Relaxed structures: WMoSSe3

In WMoSSe3, every W atom was replaced by Ti or Ta. Each began in the structure of WMoSSe3, and the atoms and the lattice relaxed within its symmetry.

TaMoSSe3 (P3m1), relaxed in rev-vdW-DF2 (VASP):
{"group": "P3m1", "cell": {"a": 3.342, "c": 12.767}, "sites": [["Mo", "1c", "2/3", "1/3", 0.7428], ["S", "1a", 0, 0, 0.6256], ["Se", "1a", 0, 0, 0.8743], ["Se", "1c", "2/3", "1/3", 0.1177], ["Se", "1c", "2/3", "1/3", 0.3871], ["Ta", "1a", 0, 0, 0.2526]]}

TiMoSSe3 (P3m1), held on the lattice of WMoSSe3, relaxed in rev-vdW-DF2 (VASP):
{"group": "P3m1", "cell": {"a": 3.268, "c": 12.867}, "sites": [["Mo", "1c", "2/3", "1/3", 0.7426], ["S", "1a", 0, 0, 0.6245], ["Se", "1a", 0, 0, 0.875], ["Se", "1c", "2/3", "1/3", 0.1219], ["Se", "1c", "2/3", "1/3", 0.3831], ["Ti", "1a", 0, 0, 0.2528]]}
